Relaxed structures: Ru2AlP

In Ru2AlP, every Al atom was replaced by Si, Zn or Ga. Each began in the structure of Ru2AlP, and the atoms and the lattice relaxed within its symmetry.

Ru2AlP (P4/mmm), relaxed in PBEsol (our DFT code):
{"group": "P4/mmm", "cell": {"a": 2.913, "c": 5.945}, "sites": [["Al", "1c", 0.5, 0.5, 0], ["P", "1d", 0.5, 0.5, 0.5], ["Ru", "2g", 0, 0, 0.2656]]}

Ru2AlP (P4/mmm), relaxed in rev-vdW-DF2 (VASP):
{"group": "P4/mmm", "cell": {"a": 2.936, "c": 5.979}, "sites": [["Al", "1c", 0.5, 0.5, 0], ["P", "1d", 0.5, 0.5, 0.5], ["Ru", "2g", 0, 0, 0.2645]]}

Ru2AlP (P4/mmm), relaxed in vdW-DF2 (VASP):
{"group": "P4/mmm", "cell": {"a": 3.02, "c": 6.119}, "sites": [["Al", "1c", 0.5, 0.5, 0], ["P", "1d", 0.5, 0.5, 0.5], ["Ru", "2g", 0, 0, 0.2614]]}

Ru2AlP (P4/mmm), relaxed in SCAN (GPAW):
{"group": "P4/mmm", "cell": {"a": 2.918, "c": 5.917}, "sites": [["Al", "1c", 0.5, 0.5, 0], ["P", "1d", 0.5, 0.5, 0.5], ["Ru", "2g", 0, 0, 0.2643]]}

Ru2SiP (P4/mmm), relaxed in PBEsol (our DFT code):
{"group": "P4/mmm", "cell": {"a": 2.919, "c": 5.822}, "sites": [["P", "1d", 0.5, 0.5, 0.5], ["Ru", "2g", 0, 0, 0.2483], ["Si", "1c", 0.5, 0.5, 0]]}

Ru2SiP (P4/mmm), relaxed in rev-vdW-DF2 (VASP):
{"group": "P4/mmm", "cell": {"a": 2.942, "c": 5.872}, "sites": [["P", "1d", 0.5, 0.5, 0.5], ["Ru", "2g", 0, 0, 0.2475], ["Si", "1c", 0.5, 0.5, 0]]}

Ru2SiP (P4/mmm), relaxed in vdW-DF2 (VASP):
{"group": "P4/mmm", "cell": {"a": 3.024, "c": 6.057}, "sites": [["P", "1d", 0.5, 0.5, 0.5], ["Ru", "2g", 0, 0, 0.2445], ["Si", "1c", 0.5, 0.5, 0]]}

Ru2SiP (P4/mmm), relaxed in SCAN (GPAW):
{"group": "P4/mmm", "cell": {"a": 2.917, "c": 5.825}, "sites": [["P", "1d", 0.5, 0.5, 0.5], ["Ru", "2g", 0, 0, 0.2471], ["Si", "1c", 0.5, 0.5, 0]]}

Ru2ZnP (P4/mmm), unstable to distortion according to a learned potential, relaxed in PBEsol (our DFT code):
{"group": "P4/mmm", "cell": {"a": 2.879, "c": 6.088}, "sites": [["P", "1d", 0.5, 0.5, 0.5], ["Ru", "2g", 0, 0, 0.2758], ["Zn", "1c", 0.5, 0.5, 0]]}

Ru2ZnP (P4/mmm), unstable to distortion according to a learned potential, relaxed in rev-vdW-DF2 (VASP):
{"group": "P4/mmm", "cell": {"a": 2.906, "c": 6.137}, "sites": [["P", "1d", 0.5, 0.5, 0.5], ["Ru", "2g", 0, 0, 0.2757], ["Zn", "1c", 0.5, 0.5, 0]]}

Ru2ZnP (P4/mmm), unstable to distortion according to a learned potential, relaxed in vdW-DF2 (VASP):
{"group": "P4/mmm", "cell": {"a": 2.998, "c": 6.364}, "sites": [["P", "1d", 0.5, 0.5, 0.5], ["Ru", "2g", 0, 0, 0.2781], ["Zn", "1c", 0.5, 0.5, 0]]}

Ru2ZnP (P4/mmm), unstable to distortion according to a learned potential, relaxed in SCAN (GPAW):
{"group": "P4/mmm", "cell": {"a": 2.882, "c": 6.1}, "sites": [["P", "1d", 0.5, 0.5, 0.5], ["Ru", "2g", 0, 0, 0.2776], ["Zn", "1c", 0.5, 0.5, 0]]}

Ru2GaP (P4/mmm), relaxed in rev-vdW-DF2 (VASP):
{"group": "P4/mmm", "cell": {"a": 2.939, "c": 6.037}, "sites": [["Ga", "1c", 0.5, 0.5, 0], ["P", "1d", 0.5, 0.5, 0.5], ["Ru", "2g", 0, 0, 0.2671]]}

Ru2GaP (P4/mmm), relaxed in vdW-DF2 (VASP):
{"group": "P4/mmm", "cell": {"a": 3.037, "c": 6.232}, "sites": [["Ga", "1c", 0.5, 0.5, 0], ["P", "1d", 0.5, 0.5, 0.5], ["Ru", "2g", 0, 0, 0.2672]]}

Ru2GaP (P4/mmm), relaxed in SCAN (GPAW):
{"group": "P4/mmm", "cell": {"a": 2.916, "c": 5.988}, "sites": [["Ga", "1c", 0.5, 0.5, 0], ["P", "1d", 0.5, 0.5, 0.5], ["Ru", "2g", 0, 0, 0.2672]]}

Ru2GaP (P4/mmm), held on the lattice of Ru2AlP, relaxed in r2SCAN (our DFT code):
{"group": "P4/mmm", "cell": {"a": 2.925, "c": 5.953}, "sites": [["Ga", "1c", 0.5, 0.5, 0], ["P", "1d", 0.5, 0.5, 0.5], ["Ru", "2g", 0, 0, 0.2668]]}

Ru2GaP (P4/mmm), held on the lattice of Ru2AlP, relaxed in PBEsol (our DFT code):
{"group": "P4/mmm", "cell": {"a": 2.913, "c": 5.945}, "sites": [["Ga", "1c", 0.5, 0.5, 0], ["P", "1d", 0.5, 0.5, 0.5], ["Ru", "2g", 0, 0, 0.2669]]}

Ru2GaP (P4/mmm), held on the lattice of Ru2AlP, relaxed in rev-vdW-DF2 (VASP):
{"group": "P4/mmm", "cell": {"a": 2.936, "c": 5.979}, "sites": [["Ga", "1c", 0.5, 0.5, 0], ["P", "1d", 0.5, 0.5, 0.5], ["Ru", "2g", 0, 0, 0.266]]}

Ru2GaP (P4/mmm), held on the lattice of Ru2AlP, relaxed in vdW-DF2 (VASP):
{"group": "P4/mmm", "cell": {"a": 3.02, "c": 6.119}, "sites": [["Ga", "1c", 0.5, 0.5, 0], ["P", "1d", 0.5, 0.5, 0.5], ["Ru", "2g", 0, 0, 0.2654]]}

Ru2GaP (P4/mmm), held on the lattice of Ru2AlP, relaxed in SCAN (GPAW):
{"group": "P4/mmm", "cell": {"a": 2.918, "c": 5.917}, "sites": [["Ga", "1c", 0.5, 0.5, 0], ["P", "1d", 0.5, 0.5, 0.5], ["Ru", "2g", 0, 0, 0.2658]]}
